Relaxed structures: LiHg2TlS4

In LiHg2TlS4, one S atom in 16 was replaced by P or Cl. All runs used one cell of 32 atoms, in which the atoms and the lattice relaxed.

LiHg2TlS4 (I-42m), relaxed in r2SCAN:
{"group": "I-42m", "cell": {"a": 5.845, "c": 11.657}, "sites": [["Hg", "4d", 0, 0.5, 0.25], ["Li", "2a", 0, 0, 0], ["S", "8i", 0.2416, 0.2416, 0.8798], ["Tl", "2b", 0, 0, 0.5]]}

P substituting for S in LiHg2TlS4 (I-42m), 1 in 16, relaxed in r2SCAN:
32
Lattice="5.7807 5.7807 0 -5.8075 5.8075 0.0216 -0.0342 5.8149 11.8356" pbc="T T T"
Tl 2.869 8.692 0.032
Li -0.033 11.594 0.059
S 1.385 4.395 1.425
S -1.409 7.19 1.405
S 4.374 7.187 1.451
S 1.376 10.185 1.46
Hg 0.052 2.856 2.981
Hg 2.925 5.728 2.981
Hg -2.882 5.813 2.971
Hg -0.032 8.663 2.971
S -1.466 4.308 4.48
S 1.473 7.246 4.48
S -4.278 7.275 4.522
S -1.495 10.059 4.522
Li 2.681 8.88 5.751
Tl -0.005 5.786 5.973
Li -2.939 8.72 5.961
Tl -0.155 11.717 6.002
P -1.705 13.266 7.272
S -1.519 7.3 7.36
S 1.418 10.143 7.353
S -4.33 10.11 7.46
Hg -2.768 11.705 8.849
Hg -0.144 14.33 8.849
Hg 0.012 8.674 8.899
Hg 2.887 11.55 8.899
S 1.378 7.168 10.43
S -1.438 10.186 10.415
S 4.393 10.183 10.43
S 1.375 12.999 10.415
Tl 2.844 8.718 11.827
Li -0.042 11.603 11.83

P substituting for S in LiHg2TlS4 (I-42m), 1 in 16, relaxed in PBEsol:
32
Lattice="5.7391 5.7391 0 -5.7608 5.7608 0.031 -0.0412 5.7803 11.741" pbc="T T T"
Tl 2.855 8.624 0.032
Li -0.027 11.506 0.073
S 1.375 4.365 1.422
S -1.386 7.125 1.411
S 4.351 7.127 1.452
S 1.369 10.109 1.46
Hg 0.055 2.835 2.959
Hg 2.904 5.684 2.959
Hg -2.858 5.761 2.954
Hg -0.022 8.597 2.954
S -1.451 4.266 4.442
S 1.474 7.19 4.442
S -4.235 7.218 4.489
S -1.478 9.974 4.489
Li 2.652 8.826 5.698
Tl -0.005 5.744 5.931
Li -2.922 8.661 5.92
Tl -0.153 11.632 5.965
P -1.704 13.182 7.218
S -1.514 7.253 7.31
S 1.415 10.063 7.31
S -4.291 10.03 7.421
Hg -0.006 8.625 8.832
Hg 2.854 11.484 8.832
Hg -2.775 11.633 8.788
Hg -0.154 14.253 8.788
S 1.353 7.12 10.341
S -1.429 10.127 10.326
S 4.359 10.125 10.341
S 1.351 12.908 10.326
Tl 2.821 8.657 11.734
Li -0.045 11.523 11.736

Cl substituting for S in LiHg2TlS4 (I-42m), 1 in 16, relaxed in r2SCAN:
32
Lattice="5.8689 5.8689 0 -5.8667 5.8667 0.0138 -0.0127 5.8816 11.7492" pbc="T T T"
Tl 2.99 8.747 0.056
Tl -2.915 8.783 0.062
Li -0.014 11.751 0.09
S 1.382 4.487 1.312
S -1.37 7.239 1.353
S 1.451 10.287 1.414
S 4.46 7.278 1.493
Hg 0.059 2.993 2.926
Hg 2.876 5.809 2.926
Hg -2.921 5.88 2.914
Hg -0.011 8.79 2.914
S -1.516 4.338 4.449
S 1.531 7.384 4.449
S -4.202 7.516 4.367
S -1.647 10.071 4.367
Tl 0.035 11.703 5.662
Tl -0.037 5.906 5.816
Li 2.997 8.74 5.936
Li -2.912 8.781 5.935
S -1.501 7.37 7.308
S -4.373 10.242 7.276
S 1.568 10.17 7.275
Cl -1.583 13.32 7.484
Hg 0.013 8.865 8.729
Hg 2.873 11.724 8.729
Hg -3.228 11.586 9.091
Hg 0.152 14.966 9.091
S -1.446 10.291 10.309
S 1.447 13.183 10.309
S 1.327 7.357 10.398
S 4.38 10.411 10.398
Li -0.022 11.76 11.637

Cl substituting for S in LiHg2TlS4 (I-42m), 1 in 16, relaxed in PBEsol:
32
Lattice="5.8035 5.8035 0 -5.8156 5.8156 0.0075 -0.0135 5.817 11.687" pbc="T T T"
Li 5.791 5.816 0.047
Tl -2.905 8.708 0.06
Tl 2.938 8.669 0.058
S 1.355 4.449 1.336
S -1.367 7.171 1.363
S 1.403 10.204 1.417
S 4.418 7.189 1.476
Hg 0.03 2.959 2.913
Hg -2.898 5.827 2.901
Hg 2.845 5.774 2.913
Hg -0.024 8.701 2.901
S -4.157 7.475 4.35
S -1.671 9.96 4.35
S -1.531 4.285 4.419
S 1.518 7.335 4.419
Tl 0.068 11.539 5.556
Tl -0.043 5.847 5.779
Li 2.976 8.631 5.927
Li -2.896 8.7 5.945
S -4.338 10.142 7.241
S 1.532 10.074 7.223
S -1.5 7.303 7.28
Cl -1.508 13.115 7.389
Hg -0.003 8.775 8.689
Hg 2.832 11.61 8.689
Hg -3.18 11.474 9.021
Hg 0.133 14.787 9.021
S 1.313 7.282 10.316
S -1.425 10.201 10.257
S 4.325 10.294 10.316
S 1.406 13.032 10.257
Li -0.031 11.638 11.599
